Relaxed structures: Nb2W5Mo5

The amount of Re in Nb2W5Mo5 was varied, by putting it in place of one W atom (next to 3 Mo, 2 Nb and 3 W) in cells of 36 and 12 atoms. In each cell the atoms and the lattice relaxed.

Nb2W5Mo5 (C2/m), relaxed in PBEsol:
{"group": "C2/m", "cell": {"a": 9.506, "b": 4.468, "c": 9.463, "beta": 109.48}, "sites": [["Mo", "2d", 0, 0.5, 0.5], ["Mo", "4i", 0.1675, 0.5, 0.9988], ["Mo", "4i", 0.2492, 0.5, 0.7502], ["Nb", "4i", 0.0832, 0.5, 0.249], ["W", "2a", 0, 0, 0], ["W", "4i", 0.0856, 0, 0.7503], ["W", "4i", 0.1652, 0, 0.4987]]}

Nb2W5Mo5 (C2/m), relaxed in HSE06:
{"group": "C2/m", "cell": {"a": 9.525, "b": 4.484, "c": 9.486, "beta": 109.52}, "sites": [["Mo", "2d", 0, 0.5, 0.5], ["Mo", "4i", 0.1679, 0.5, 0.9985], ["Mo", "4i", 0.2488, 0.5, 0.75], ["Nb", "4i", 0.0832, 0.5, 0.2487], ["W", "2a", 0, 0, 0], ["W", "4i", 0.0863, 0, 0.7505], ["W", "4i", 0.1647, 0, 0.498]]}

Nb2W5Mo5 (C2/m), relaxed in HISS:
{"group": "C2/m", "cell": {"a": 9.502, "b": 4.477, "c": 9.47, "beta": 109.41}, "sites": [["Mo", "2d", 0, 0.5, 0.5], ["Mo", "4i", 0.1681, 0.5, 0.9983], ["Mo", "4i", 0.2488, 0.5, 0.7498], ["Nb", "4i", 0.0832, 0.5, 0.2486], ["W", "2a", 0, 0, 0], ["W", "4i", 0.087, 0, 0.7507], ["W", "4i", 0.1643, 0, 0.4976]]}

Re substituting for W (next to 3 Mo, 2 Nb and 3 W) in Nb2W5Mo5 (C2/m), 6.67% Re, relaxed in r2SCAN:
36
Lattice="4.7752 -6.7373 -0.0014 -4.7752 -6.7373 0.0014 3.1713 0 -8.9825" pbc="T T T"
Mo 6.343 -8.982 -8.973
Mo 1.56 -6.737 -8.974
Mo 6.343 -4.493 -8.973
Nb 3.178 -11.231 -6.745
W 1.559 -8.983 -6.739
Mo 4.777 -8.984 -6.738
Mo 0.001 -6.737 -6.74
Nb 3.178 -6.737 -6.746
W 6.335 -6.737 -6.736
W 1.559 -4.491 -6.739
Mo 4.777 -4.491 -6.738
Nb 3.178 -2.244 -6.745
Mo 1.587 -11.231 -4.487
W 0.005 -8.983 -4.473
W 3.168 -8.983 -4.502
W -1.617 -6.737 -4.495
Mo 1.585 -6.737 -4.489
W 4.784 -6.737 -4.475
W 0.005 -4.492 -4.473
W 3.168 -4.491 -4.502
Mo 1.587 -2.243 -4.487
Nb 0.002 -11.241 -2.239
Mo -1.608 -8.977 -2.242
W 1.613 -8.986 -2.244
Re -3.174 -6.737 -2.248
Nb -0.013 -6.737 -2.235
Mo 3.17 -6.737 -2.245
Mo -1.608 -4.497 -2.242
W 1.613 -4.489 -2.244
Nb 0.002 -2.233 -2.239
Mo -3.168 -8.978 -0.017
W -0.001 -8.986 -0.005
W -4.771 -6.737 -0.004
Mo 1.605 -6.737 -0.015
Mo -3.168 -4.497 -0.017
W -0.001 -4.489 -0.005

Re substituting for W (next to 3 Mo, 2 Nb and 3 W) in Nb2W5Mo5 (C2/m), 6.67% Re, relaxed in PBEsol:
36
Lattice="4.7433 -6.6997 -0.0014 -4.7433 -6.6997 0.0014 3.1501 0 -8.9309" pbc="T T T"
Mo 6.302 -8.932 -8.922
Mo 1.552 -6.7 -8.922
Mo 6.302 -4.467 -8.922
Nb 3.157 -11.168 -6.706
W 1.551 -8.933 -6.701
Mo 4.743 -8.934 -6.701
Mo 0 -6.7 -6.703
Nb 3.157 -6.7 -6.707
W 6.294 -6.7 -6.698
W 1.551 -4.466 -6.701
Mo 4.743 -4.466 -6.701
Nb 3.157 -2.231 -6.706
Mo 1.576 -11.169 -4.461
W 0.003 -8.933 -4.45
W 3.148 -8.933 -4.474
W -1.604 -6.7 -4.468
Mo 1.575 -6.7 -4.464
W 4.75 -6.7 -4.452
W 0.003 -4.467 -4.45
W 3.148 -4.466 -4.474
Mo 1.576 -2.23 -4.461
Nb 0.001 -11.177 -2.226
Mo -1.596 -8.928 -2.228
W 1.6 -8.936 -2.23
Re -3.154 -6.7 -2.234
Nb -0.013 -6.7 -2.223
Mo 3.151 -6.7 -2.231
Mo -1.596 -4.472 -2.228
W 1.6 -4.464 -2.23
Nb 0.001 -2.222 -2.226
Mo -3.148 -8.928 -0.016
W -0.001 -8.936 -0.004
W -4.739 -6.7 -0.003
Mo 1.593 -6.7 -0.014
Mo -3.148 -4.472 -0.016
W -0.001 -4.464 -0.004

Re substituting for W (next to 3 Mo, 2 Nb and 3 W) in Nb2W5Mo5 (C2/m), 6.67% Re, relaxed in HSE06:
36
Lattice="4.7589 -6.7091 -0.0029 -4.7589 -6.7091 0.0029 3.1632 0 -8.9544" pbc="T T T"
Mo 6.322 -8.944 -8.944
Mo 1.554 -6.709 -8.945
Mo 6.322 -4.474 -8.944
Nb 3.17 -11.184 -6.726
W 1.552 -8.946 -6.72
Mo 4.764 -8.946 -6.718
Mo 0.004 -6.709 -6.719
Nb 3.17 -6.709 -6.728
W 6.311 -6.709 -6.718
W 1.552 -4.472 -6.72
Mo 4.764 -4.472 -6.718
Nb 3.17 -2.234 -6.726
Mo 1.583 -11.185 -4.473
W 0.008 -8.945 -4.457
W 3.157 -8.946 -4.49
W -1.613 -6.709 -4.481
Mo 1.582 -6.709 -4.475
W 4.772 -6.709 -4.459
W 0.008 -4.473 -4.457
W 3.157 -4.473 -4.49
Mo 1.583 -2.234 -4.473
Nb 0.003 -11.196 -2.229
Mo -1.604 -8.939 -2.234
W 1.612 -8.949 -2.235
Re -3.16 -6.709 -2.238
Nb -0.013 -6.709 -2.226
Mo 3.159 -6.709 -2.238
Mo -1.604 -4.48 -2.234
W 1.612 -4.469 -2.235
Nb 0.003 -2.222 -2.229
Mo -3.154 -8.94 -0.018
W -0.001 -8.948 -0.005
W -4.754 -6.709 -0.003
Mo 1.602 -6.709 -0.018
Mo -3.154 -4.478 -0.018
W -0.001 -4.47 -0.005

Re substituting for W (next to 3 Mo, 2 Nb and 3 W) in Nb2W5Mo5 (C2/m), 6.67% Re, relaxed in HISS:
36
Lattice="4.7492 -6.7032 0.0001 -4.7492 -6.7032 -0.0001 3.151 0 -8.9362" pbc="T T T"
Mo 6.3 -8.936 -8.922
Mo 1.541 -6.703 -8.927
Mo 6.3 -4.47 -8.922
Nb 3.16 -11.174 -6.713
W 1.539 -8.938 -6.709
Mo 4.751 -8.938 -6.701
Mo 0.001 -6.703 -6.706
Nb 3.161 -6.703 -6.715
W 6.289 -6.703 -6.703
W 1.539 -4.469 -6.709
Mo 4.751 -4.468 -6.701
Nb 3.16 -2.232 -6.713
Mo 1.578 -11.174 -4.464
W 3.146 -8.938 -4.484
W -1.615 -6.703 -4.477
Mo 1.576 -6.703 -4.466
W 3.146 -4.469 -4.484
Mo 1.578 -2.232 -4.464
W 0.007 -8.937 -4.444
W 4.763 -6.703 -4.442
W 0.007 -4.469 -4.444
Nb 0.001 -11.187 -2.224
Mo -1.604 -8.93 -2.233
W 1.613 -8.941 -2.228
Re -3.151 -6.703 -2.235
Nb -0.015 -6.703 -2.22
Mo 3.15 -6.703 -2.234
Mo -1.604 -4.477 -2.233
W 1.613 -4.466 -2.228
Nb 0.001 -2.219 -2.224
Mo -3.145 -8.932 -0.021
W -0.002 -8.94 -0.005
W -4.744 -6.703 -0.007
Mo 1.601 -6.703 -0.019
Mo -3.145 -4.474 -0.021
W -0.002 -4.466 -0.005

Re substituting for W (next to 3 Mo, 2 Nb and 3 W) in Nb2W5Mo5 (C2/m), 20% Re, relaxed in r2SCAN:
12
Lattice="0 -4.487 0 -4.7634 2.2435 0.0007 -1.6015 2.2435 -8.9734" pbc="T T T"
Mo -3.203 0 -8.97
Mo -4.764 0 -6.735
Nb -1.594 0 -6.736
W -3.207 2.244 -6.728
W -1.607 -2.244 -4.485
Mo -3.18 0 -4.478
W -4.758 2.244 -4.465
Re -3.165 -2.244 -2.246
Nb -4.761 0 -2.238
Mo -1.609 0 -2.238
Mo -3.161 0 -0.021
W -4.762 2.244 -0.011

Re substituting for W (next to 3 Mo, 2 Nb and 3 W) in Nb2W5Mo5 (C2/m), 20% Re, relaxed in PBEsol:
12
Lattice="0 -4.4602 0 -4.7355 2.2301 0.0016 -1.5902 2.2301 -8.9182" pbc="T T T"
Mo -3.18 0 -8.914
Mo -4.736 0 -6.695
Nb -1.584 0 -6.694
W -3.185 2.23 -6.687
W -1.595 -2.23 -4.456
Mo -3.161 0 -4.449
W -4.731 2.23 -4.44
Re -3.148 -2.23 -2.23
Nb -4.733 0 -2.223
Mo -1.596 0 -2.223
Mo -3.144 0 -0.019
W -4.734 2.23 -0.009

Re substituting for W (next to 3 Mo, 2 Nb and 3 W) in Nb2W5Mo5 (C2/m), 20% Re, relaxed in HSE06:
12
Lattice="0 -4.47 0 -4.7449 2.235 0 -1.5964 2.235 -8.9446" pbc="T T T"
Mo -3.195 0 -8.94
Mo -4.745 0 -6.716
Nb -1.589 0 -6.716
W -3.199 2.235 -6.709
W -1.603 -2.235 -4.47
Mo -3.168 0 -4.463
W -4.738 2.235 -4.448
Re -3.15 -2.235 -2.237
Nb -4.741 0 -2.229
Mo -1.605 0 -2.229
Mo -3.146 0 -0.025
W -4.743 2.235 -0.014

Re substituting for W (next to 3 Mo, 2 Nb and 3 W) in Nb2W5Mo5 (C2/m), 20% Re, relaxed in HISS:
12
Lattice="0 -4.4616 0 -4.7374 2.2308 -0.0002 -1.5942 2.2308 -8.9293" pbc="T T T"
Mo -3.194 0 -8.925
Mo -4.736 0 -6.702
Nb -1.586 0 -6.705
W -3.199 2.231 -6.699
W -1.604 -2.231 -4.464
Mo -3.162 0 -4.455
W -4.728 2.231 -4.435
Re -3.142 -2.231 -2.233
Nb -4.733 0 -2.225
Mo -1.606 0 -2.227
Mo -3.137 0 -0.026
W -4.735 2.231 -0.016
